Relaxed structures: Co2Pd3Mn4

In Co2Pd3Mn4, a fraction x of the Pd atoms was replaced by Pt. Every composition used one cell of 9 atoms with 3 of these sites, and the atoms and the lattice relaxed.

Co2Pd3Mn4 (C2/m), spin-polarized, relaxed in PBEsol (Quantum ESPRESSO):
{"group": "C2/m", "cell": {"a": 10.754, "b": 3.811, "c": 5.933, "beta": 105.52}, "sites": [["Co", "4i", 0.2283, 0, 0.3078], ["Mn", "4i", 0.1209, 0, 0.6533], ["Mn", "4i", 0.1658, 0.5, 0.9954], ["Pd", "2a", 0, 0, 0], ["Pd", "4i", 0.0654, 0.5, 0.3384]]}
